Relaxed structures: Fe2PtPd3Ni2

A uniaxial stress strained Fe2PtPd3Ni2 along [010]. Positive strain is tensile. Indices refer to the conventional cell of the ordered crystal (Amm2). The atoms and the rest of the lattice relaxed, so that the only stress is the imposed one.

Fe2PtPd3Ni2 (Amm2), +1.2% uniaxial strain along [010], spin-polarized, relaxed in PBEsol (VASP):
{"group": "Amm2", "cell": {"a": 3.643, "b": 7.622, "c": 7.519}, "sites": [["Fe", "4d", 0, 0.2425, 0.2482], ["Ni", "2a", 0, 0, 0.0105], ["Ni", "2b", 0.5, 0, 0.2444], ["Pd", "2a", 0, 0, 0.4875], ["Pd", "4e", 0.5, 0.2434, 0.0032], ["Pt", "2b", 0.5, 0, 0.7549]]}

Fe2PtPd3Ni2 (Amm2), +2.4% uniaxial strain along [010], spin-polarized, relaxed in PBEsol (VASP):
{"group": "Amm2", "cell": {"a": 3.623, "b": 7.712, "c": 7.496}, "sites": [["Fe", "4d", 0, 0.2426, 0.2484], ["Ni", "2a", 0, 0, 0.0111], ["Ni", "2b", 0.5, 0, 0.2434], ["Pd", "2a", 0, 0, 0.4869], ["Pd", "4e", 0.5, 0.2436, 0.0032], ["Pt", "2b", 0.5, 0, 0.7555]]}

Fe2PtPd3Ni2 (Amm2), +3.6% uniaxial strain along [010], spin-polarized, relaxed in PBEsol (VASP):
{"group": "Amm2", "cell": {"a": 3.604, "b": 7.803, "c": 7.476}, "sites": [["Fe", "4d", 0, 0.2426, 0.2487], ["Ni", "2a", 0, 0, 0.0115], ["Ni", "2b", 0.5, 0, 0.2424], ["Pd", "2a", 0, 0, 0.4863], ["Pd", "4e", 0.5, 0.2438, 0.0032], ["Pt", "2b", 0.5, 0, 0.7561]]}

Fe2PtPd3Ni2 (Amm2), +3.6% uniaxial strain along [010], other dimensions held, spin-polarized, relaxed in PBEsol (VASP):
{"group": "Amm2", "cell": {"a": 3.663, "b": 7.803, "c": 7.544}, "sites": [["Fe", "4d", 0, 0.243, 0.2483], ["Ni", "2a", 0, 0, 0.0111], ["Ni", "2b", 0.5, 0, 0.2433], ["Pd", "2a", 0, 0, 0.4867], ["Pd", "4e", 0.5, 0.2438, 0.0033], ["Pt", "2b", 0.5, 0, 0.7556]]}
